Relaxed structures: PbSbO2Br

Films of PbSbO2Br with (100) faces were cut to different thicknesses. Each has the bulk's composition, and bare surfaces. Indices refer to the conventional cell of the ordered crystal (I4mm). The in-plane lattice was held at the bulk's, and all atoms relaxed.

PbSbO2Br (I4mm), relaxed in PBE (GPAW):
{"group": "I4mm", "cell": {"a": 3.918, "c": 13.333}, "sites": [["Br", "2a", 0, 0, 0.9971], ["O", "4b", 0, 0.5, 0.246], ["Pb", "2a", 0, 0, 0.3602], ["Sb", "2a", 0, 0, 0.6749]]}

The (100) surface of PbSbO2Br (I4mm), 3.9 Å film, relaxed in PBE (GPAW):
10
Lattice="3.9164 0 0 0 13.346 0 0 0 14.9664" pbc="T T F"
Pb 1.958 2.201 6.226
O 0 3.559 6.443
O 0 9.843 6.663
Sb 1.958 10.826 6.677
Br 0 13.286 7.386
Br 1.958 6.613 7.58
O 1.958 3.17 8.304
Sb 0 4.153 8.289
O 1.958 10.232 8.523
Pb 0 8.874 8.74

The (100) surface of PbSbO2Br (I4mm), 5.9 Å film, relaxed in PBE (GPAW):
15
Lattice="3.9164 0 0 0 13.346 0 0 0 16.9328" pbc="T T F"
O 0 10.182 6.365
Pb 1.958 2.066 6.498
Br 1.958 6.974 6.456
Sb 1.958 10.865 6.625
O 0 3.241 6.713
Br 0 0.022 8.466
O 1.958 3.299 8.466
Sb 0 4.298 8.466
Pb 0 8.065 8.466
O 1.958 10.111 8.466
O 0 3.241 10.22
Sb 1.958 10.865 10.308
Pb 1.958 2.066 10.435
Br 1.958 6.974 10.476
O 0 10.182 10.568

The (100) surface of PbSbO2Br (I4mm), 7.9 Å film, relaxed in PBE (GPAW):
20
Lattice="3.9164 0 0 0 13.346 0 0 0 18.8992" pbc="T T F"
Pb 1.958 2.174 6.303
O 0 3.393 6.477
Br 1.958 6.977 6.583
O 0 9.971 6.697
Sb 1.958 10.838 6.876
Br 0 13.324 7.923
Sb 0 4.353 8.233
O 1.958 3.393 8.253
Pb 0 8.307 8.428
O 1.958 10.026 8.669
O 0 3.353 10.23
Pb 1.958 1.634 10.471
O 0 10.066 10.646
Sb 1.958 11.026 10.667
Br 1.958 6.651 10.976
Sb 0 4.165 12.024
O 1.958 3.298 12.202
Br 0 0.304 12.317
O 1.958 10.066 12.422
Pb 0 8.847 12.596
